Relaxed structures: PuH3

In PuH3, one Pu atom in 6 was replaced by Y or Hf. All runs used one cell of 24 atoms, in which the atoms and the lattice relaxed.

Y substituting for Pu in PuH3 (P63/mmc), 1 in 6, spin-polarized, not the ground state, relaxed in PBEsol (our DFT code):
{"group": "P-62m", "cell": {"a": 6.351, "c": 6.53}, "sites": [["H", "2e", 0, 0, 0.3467], ["H", "3f", 0, 0.3311, 0], ["H", "3g", 0, 0.3328, 0.5], ["H", "4h", "1/3", "2/3", 0.3457], ["H", "6i", 0, 0.6612, 0.1547], ["Pu", "2c", "1/3", "2/3", 0], ["Pu", "3g", 0, 0.6665, 0.5], ["Y", "1a", 0, 0, 0]]}

Y substituting for Pu in PuH3 (P63/mmc), 1 in 6, spin-polarized, not the ground state, relaxed in r2SCAN (VASP):
{"group": "P-62m", "cell": {"a": 6.466, "c": 6.697}, "sites": [["H", "2e", 0, 0, 0.3412], ["H", "3f", 0, 0.3284, 0], ["H", "3g", 0, 0.3336, 0.5], ["H", "4h", "1/3", "2/3", 0.3433], ["H", "6i", 0, 0.6636, 0.1572], ["Pu", "2c", "1/3", "2/3", 0], ["Pu", "3g", 0, 0.6671, 0.5], ["Y", "1a", 0, 0, 0]]}

Hf substituting for Pu in PuH3 (P63/mmc), 1 in 6, spin-polarized, not the ground state, relaxed in PBEsol (our DFT code):
{"group": "P-62m", "cell": {"a": 6.257, "c": 6.45}, "sites": [["H", "2e", 0, 0, 0.3267], ["H", "3f", 0, 0.3122, 0], ["H", "3g", 0, 0.3375, 0.5], ["H", "4h", "1/3", "2/3", 0.3452], ["H", "6i", 0, 0.6859, 0.1497], ["Hf", "1a", 0, 0, 0], ["Pu", "2c", "1/3", "2/3", 0], ["Pu", "3g", 0, 0.6705, 0.5]]}

Hf substituting for Pu in PuH3 (P63/mmc), 1 in 6, spin-polarized, not the ground state, relaxed in r2SCAN (VASP):
{"group": "P-62m", "cell": {"a": 6.357, "c": 6.574}, "sites": [["H", "2e", 0, 0, 0.1787], ["H", "3f", 0, 0.3368, 0], ["H", "3g", 0, 0.3077, 0.5], ["H", "4h", "1/3", "2/3", 0.1581], ["H", "6i", 0, 0.6849, 0.3489], ["Hf", "1b", 0, 0, 0.5], ["Pu", "2d", "1/3", "2/3", 0.5], ["Pu", "3f", 0, 0.6699, 0]]}
